Relaxed structures: W2MoGe3Si3

Biaxial strain was applied to W2MoGe3Si3 in the (001) plane. Positive strain is tensile. The atoms and the rest of the lattice relaxed, so that the only stress is the imposed one.

W2MoGe3Si3 (I4mm), relaxed in PBEsol (VASP):
{"group": "I4mm", "cell": {"a": 3.253, "c": 24.028}, "sites": [["Ge", "2a", 0, 0, 0.1152], ["Ge", "2a", 0, 0, 0.4427], ["Ge", "2a", 0, 0, 0.5543], ["Mo", "2a", 0, 0, 0.6706], ["Si", "2a", 0, 0, 0.2238], ["Si", "2a", 0, 0, 0.778], ["Si", "2a", 0, 0, 0.8851], ["W", "2a", 0, 0, 0.3319], ["W", "2a", 0, 0, 0.9983]]}

W2MoGe3Si3 (I4mm), relaxed in revTPSS (VASP):
{"group": "I4mm", "cell": {"a": 3.246, "c": 24.025}, "sites": [["Ge", "2a", 0, 0, 0.1149], ["Ge", "2a", 0, 0, 0.4426], ["Ge", "2a", 0, 0, 0.5541], ["Mo", "2a", 0, 0, 0.6707], ["Si", "2a", 0, 0, 0.2242], ["Si", "2a", 0, 0, 0.7782], ["Si", "2a", 0, 0, 0.8852], ["W", "2a", 0, 0, 0.332], ["W", "2a", 0, 0, 0.9982]]}

W2MoGe3Si3 (I4mm), -2% biaxial strain in the (001) plane, relaxed in r2SCAN (VASP):
{"group": "I4mm", "cell": {"a": 3.201, "c": 24.22}, "sites": [["Ge", "2a", 0, 0, 0.1154], ["Ge", "2a", 0, 0, 0.4424], ["Ge", "2a", 0, 0, 0.554], ["Mo", "2a", 0, 0, 0.6711], ["Si", "2a", 0, 0, 0.2241], ["Si", "2a", 0, 0, 0.7781], ["Si", "2a", 0, 0, 0.8848], ["W", "2a", 0, 0, 0.3319], ["W", "2a", 0, 0, 0.9981]]}

W2MoGe3Si3 (I4mm), -2% biaxial strain in the (001) plane, relaxed in PBEsol (VASP):
{"group": "I4mm", "cell": {"a": 3.188, "c": 24.274}, "sites": [["Ge", "2a", 0, 0, 0.1154], ["Ge", "2a", 0, 0, 0.4423], ["Ge", "2a", 0, 0, 0.5544], ["Mo", "2a", 0, 0, 0.671], ["Si", "2a", 0, 0, 0.224], ["Si", "2a", 0, 0, 0.7779], ["Si", "2a", 0, 0, 0.8849], ["W", "2a", 0, 0, 0.3319], ["W", "2a", 0, 0, 0.9982]]}

W2MoGe3Si3 (I4mm), -2% biaxial strain in the (001) plane, relaxed in revTPSS (VASP):
{"group": "I4mm", "cell": {"a": 3.181, "c": 24.274}, "sites": [["Ge", "2a", 0, 0, 0.1151], ["Ge", "2a", 0, 0, 0.4421], ["Ge", "2a", 0, 0, 0.5543], ["Mo", "2a", 0, 0, 0.6711], ["Si", "2a", 0, 0, 0.2244], ["Si", "2a", 0, 0, 0.778], ["Si", "2a", 0, 0, 0.885], ["W", "2a", 0, 0, 0.3319], ["W", "2a", 0, 0, 0.9981]]}

W2MoGe3Si3 (I4mm), -1% biaxial strain in the (001) plane, relaxed in r2SCAN (VASP):
{"group": "I4mm", "cell": {"a": 3.234, "c": 24.106}, "sites": [["Ge", "2a", 0, 0, 0.1153], ["Ge", "2a", 0, 0, 0.4426], ["Ge", "2a", 0, 0, 0.554], ["Mo", "2a", 0, 0, 0.6709], ["Si", "2a", 0, 0, 0.224], ["Si", "2a", 0, 0, 0.7782], ["Si", "2a", 0, 0, 0.8849], ["W", "2a", 0, 0, 0.3319], ["W", "2a", 0, 0, 0.9981]]}

W2MoGe3Si3 (I4mm), -1% biaxial strain in the (001) plane, relaxed in PBEsol (VASP):
{"group": "I4mm", "cell": {"a": 3.22, "c": 24.144}, "sites": [["Ge", "2a", 0, 0, 0.1153], ["Ge", "2a", 0, 0, 0.4425], ["Ge", "2a", 0, 0, 0.5543], ["Mo", "2a", 0, 0, 0.6708], ["Si", "2a", 0, 0, 0.2239], ["Si", "2a", 0, 0, 0.778], ["Si", "2a", 0, 0, 0.885], ["W", "2a", 0, 0, 0.3319], ["W", "2a", 0, 0, 0.9982]]}

W2MoGe3Si3 (I4mm), -1% biaxial strain in the (001) plane, relaxed in revTPSS (VASP):
{"group": "I4mm", "cell": {"a": 3.214, "c": 24.14}, "sites": [["Ge", "2a", 0, 0, 0.115], ["Ge", "2a", 0, 0, 0.4424], ["Ge", "2a", 0, 0, 0.5542], ["Mo", "2a", 0, 0, 0.6709], ["Si", "2a", 0, 0, 0.2243], ["Si", "2a", 0, 0, 0.7781], ["Si", "2a", 0, 0, 0.8851], ["W", "2a", 0, 0, 0.332], ["W", "2a", 0, 0, 0.9981]]}

W2MoGe3Si3 (I4mm), +1% biaxial strain in the (001) plane, relaxed in r2SCAN (VASP):
{"group": "I4mm", "cell": {"a": 3.299, "c": 23.92}, "sites": [["Ge", "2a", 0, 0, 0.1152], ["Ge", "2a", 0, 0, 0.4429], ["Ge", "2a", 0, 0, 0.5539], ["Mo", "2a", 0, 0, 0.6706], ["Si", "2a", 0, 0, 0.2238], ["Si", "2a", 0, 0, 0.7783], ["Si", "2a", 0, 0, 0.885], ["W", "2a", 0, 0, 0.332], ["W", "2a", 0, 0, 0.9982]]}

W2MoGe3Si3 (I4mm), +1% biaxial strain in the (001) plane, relaxed in PBEsol (VASP):
{"group": "I4mm", "cell": {"a": 3.285, "c": 23.927}, "sites": [["Ge", "2a", 0, 0, 0.1151], ["Ge", "2a", 0, 0, 0.4429], ["Ge", "2a", 0, 0, 0.5542], ["Mo", "2a", 0, 0, 0.6705], ["Si", "2a", 0, 0, 0.2237], ["Si", "2a", 0, 0, 0.7781], ["Si", "2a", 0, 0, 0.8852], ["W", "2a", 0, 0, 0.332], ["W", "2a", 0, 0, 0.9983]]}

W2MoGe3Si3 (I4mm), +1% biaxial strain in the (001) plane, relaxed in revTPSS (VASP):
{"group": "I4mm", "cell": {"a": 3.278, "c": 23.928}, "sites": [["Ge", "2a", 0, 0, 0.1148], ["Ge", "2a", 0, 0, 0.4428], ["Ge", "2a", 0, 0, 0.5541], ["Mo", "2a", 0, 0, 0.6705], ["Si", "2a", 0, 0, 0.2241], ["Si", "2a", 0, 0, 0.7782], ["Si", "2a", 0, 0, 0.8853], ["W", "2a", 0, 0, 0.332], ["W", "2a", 0, 0, 0.9982]]}

W2MoGe3Si3 (I4mm), +2% biaxial strain in the (001) plane, relaxed in r2SCAN (VASP):
{"group": "I4mm", "cell": {"a": 3.332, "c": 23.839}, "sites": [["Ge", "2a", 0, 0, 0.1152], ["Ge", "2a", 0, 0, 0.4431], ["Ge", "2a", 0, 0, 0.5539], ["Mo", "2a", 0, 0, 0.6705], ["Si", "2a", 0, 0, 0.2238], ["Si", "2a", 0, 0, 0.7783], ["Si", "2a", 0, 0, 0.8851], ["W", "2a", 0, 0, 0.332], ["W", "2a", 0, 0, 0.9982]]}

W2MoGe3Si3 (I4mm), +2% biaxial strain in the (001) plane, relaxed in PBEsol (VASP):
{"group": "I4mm", "cell": {"a": 3.318, "c": 23.84}, "sites": [["Ge", "2a", 0, 0, 0.115], ["Ge", "2a", 0, 0, 0.4431], ["Ge", "2a", 0, 0, 0.5542], ["Mo", "2a", 0, 0, 0.6703], ["Si", "2a", 0, 0, 0.2237], ["Si", "2a", 0, 0, 0.7781], ["Si", "2a", 0, 0, 0.8853], ["W", "2a", 0, 0, 0.332], ["W", "2a", 0, 0, 0.9983]]}

W2MoGe3Si3 (I4mm), +2% biaxial strain in the (001) plane, relaxed in revTPSS (VASP):
{"group": "I4mm", "cell": {"a": 3.311, "c": 23.844}, "sites": [["Ge", "2a", 0, 0, 0.1148], ["Ge", "2a", 0, 0, 0.4429], ["Ge", "2a", 0, 0, 0.5541], ["Mo", "2a", 0, 0, 0.6704], ["Si", "2a", 0, 0, 0.224], ["Si", "2a", 0, 0, 0.7783], ["Si", "2a", 0, 0, 0.8853], ["W", "2a", 0, 0, 0.3321], ["W", "2a", 0, 0, 0.9982]]}

W2MoGe3Si3 (I4mm), +2% biaxial strain in the (001) plane, other dimensions held, relaxed in r2SCAN (VASP):
{"group": "I4mm", "cell": {"a": 3.332, "c": 24.009}, "sites": [["Ge", "2a", 0, 0, 0.1154], ["Ge", "2a", 0, 0, 0.443], ["Ge", "2a", 0, 0, 0.5537], ["Mo", "2a", 0, 0, 0.6706], ["Si", "2a", 0, 0, 0.2238], ["Si", "2a", 0, 0, 0.7784], ["Si", "2a", 0, 0, 0.8849], ["W", "2a", 0, 0, 0.332], ["W", "2a", 0, 0, 0.9981]]}

W2MoGe3Si3 (I4mm), +2% biaxial strain in the (001) plane, other dimensions held, relaxed in PBEsol (VASP):
{"group": "I4mm", "cell": {"a": 3.318, "c": 24.028}, "sites": [["Ge", "2a", 0, 0, 0.1153], ["Ge", "2a", 0, 0, 0.443], ["Ge", "2a", 0, 0, 0.554], ["Mo", "2a", 0, 0, 0.6705], ["Si", "2a", 0, 0, 0.2237], ["Si", "2a", 0, 0, 0.7782], ["Si", "2a", 0, 0, 0.8851], ["W", "2a", 0, 0, 0.332], ["W", "2a", 0, 0, 0.9982]]}

W2MoGe3Si3 (I4mm), +2% biaxial strain in the (001) plane, other dimensions held, relaxed in revTPSS (VASP):
{"group": "I4mm", "cell": {"a": 3.311, "c": 24.025}, "sites": [["Ge", "2a", 0, 0, 0.1149], ["Ge", "2a", 0, 0, 0.4429], ["Ge", "2a", 0, 0, 0.5539], ["Mo", "2a", 0, 0, 0.6706], ["Si", "2a", 0, 0, 0.224], ["Si", "2a", 0, 0, 0.7784], ["Si", "2a", 0, 0, 0.8852], ["W", "2a", 0, 0, 0.332], ["W", "2a", 0, 0, 0.9981]]}
